Ti3Ru4Pt2Al3 (P-3m1)

Ti3Ru4Pt2Al3 was built from Ti3Ru4Ni2Al3 (P-3m1; itself made from TiRu2Al by substitution) by rearranging the Ni and Ru atoms into a pattern of space group P-3m1, then replacing Ni by Pt.

PBEsol: plane-wave DFT (VASP), gave the structure
MACE-MPA-0: machine-learned potential, relaxed for itself

Computing times, on virtual CPUs of a shared Intel Xeon server
Method | k-points | One run
PBEsol (VASP) | 8×8×3 | 2.7 min on 1 CPU
TM (VASP) | 8×8×3 | 8 min on 2 CPUs
r2SCAN (VASP) | 8×8×3 | 6.3 min on 2 CPUs
MACE-MPA-0 | n/a | under 1 s on 1 CPU
One run is the wall time to compute the 12-atom cell from scratch, at fixed geometry with those k-points, plus any analysis of its bands, orbitals and charges, which differs between methods.

The density of states is a broadened average over interpolated bands, and can be 20% or more from the value at the Fermi level itself. A review of the runs doubts the density of states, as the average over energy may be far from the value at the Fermi level itself, and can even change the other way.

The crystal is trigonal (P-3m1). Its primitive cell in POSCAR format:
Ti3Ru4Pt2Al3
1.0
4.2944 -0.0008 -0.0024
-2.1465 3.7195 0.0012
0.0059 0 10.4954
Al Ti Pt Ru
3 3 2 4
Direct
0.6667 0.3333 0.8269
0.3333 0.6667 0.1653
0 0 0.5038
0 0 0.9863
0.6667 0.3333 0.3443
0.3333 0.6667 0.6653
0 0 0.2505
0.6667 0.3333 0.0801
0 0 0.7502
0.3333 0.6667 0.918
0.3333 0.6667 0.4126
0.6667 0.3333 0.5805

Formation energy (eV/atom): PBEsol gives −0.885, MACE-MPA-0 gives −0.900
Volume per atom (Å³): PBEsol gives 13.97, MACE-MPA-0 gives 14.40
Density of states within 0.4 eV of E_F (states/eV per atom): PBEsol gives 0.47

It has no band gap in PBEsol, and the states at the Fermi level are mainly Pt d, Ti d and Ru d.

At 0 K, MACE-MPA-0 finds almost no stiffness against one strain.